Crystal record: Al3GaSe8 (P1)

Al3GaSe8 was built from GaSe2 (P-1) by replacing 75% of the Ga by Al in an ordered pattern.

How was it computed?
r2SCAN+D3(BJ): meta-GGA DFT (our DFT code), gave the structure
HSE06+D3(BJ): hybrid DFT (our DFT code), relaxed for itself
rVV10: plane-wave DFT (our DFT code), relaxed for itself

Computing times, on virtual CPUs of a shared AMD EPYC server
Method | k-points | One run
r2SCAN+D3(BJ) (our DFT code) | 4×4×3 | 2.1 min on 1 CPU
rVV10 (our DFT code) | 4×4×3 | 89 s on 1 CPU
r2SCAN+D4 (VASP) | 4×4×3 | not given
HSE06+D3(BJ) (our DFT code) | 3×3×2 | 77 s on 2 CPUs
One run is the wall time to compute the 12-atom cell from scratch, at fixed geometry with those k-points, plus any analysis of its bands, orbitals and charges, which differs between methods. Semilocal runs correct the energies, forces and stresses of HSE06+D3(BJ) (our DFT code) for a coarse k-mesh, and a single run's time leaves them out.

HSE06+D3(BJ) (our DFT code): In tests on layered crystals, this functional made a layer's own lattice about 1% too small, and put the layers about 3% too close. The HSE06+D3(BJ) k-mesh is coarse, which can put its gap about 0.05 eV off.

Where are the atoms?
data_Al3GaSe8
_symmetry_space_group_name_H-M 'P1'
_symmetry_Int_Tables_number 1
_cell_length_a 6.281
_cell_length_b 6.969
_cell_length_c 8.186
_cell_angle_alpha 111.51
_cell_angle_beta 90.77
_cell_angle_gamma 109.46
loop_
_atom_site_label
_atom_site_fract_x
_atom_site_fract_y
_atom_site_fract_z
Al1 0.1858 0.6884 0.6667
Al2 0.6851 0.1881 0.6639
Al3 0.3163 0.8109 0.3354
Ga1 0.8113 0.3141 0.3329
Se1 0.3805 0.6863 0.9085
Se2 0.8785 0.1853 0.9055
Se3 0.1221 0.8141 0.094
Se4 0.618 0.3112 0.0879
Se5 0.2334 0.4601 0.3701
Se6 0.7331 0.9597 0.369
Se7 0.2676 0.0396 0.6315
Se8 0.7682 0.5423 0.6346

What does the calculation predict?
Property | r2SCAN+D3(BJ) | HSE06+D3(BJ) | rVV10
Band gap (eV) | 1.15 | 1.78 | 0.60
Formation energy (eV/atom) | −0.675 | −0.656 | −0.550
Volume per atom (Å³) | 25.88 | 24.26 | 26.50
Bulk modulus (GPa) | n/a | 26 | 23

In r2SCAN+D3(BJ) the gap is indirect; the valence edge is mainly Se p.

What is known of its stability?
At 0 K, r2SCAN+D3(BJ) finds no imaginary vibration at the zone centre.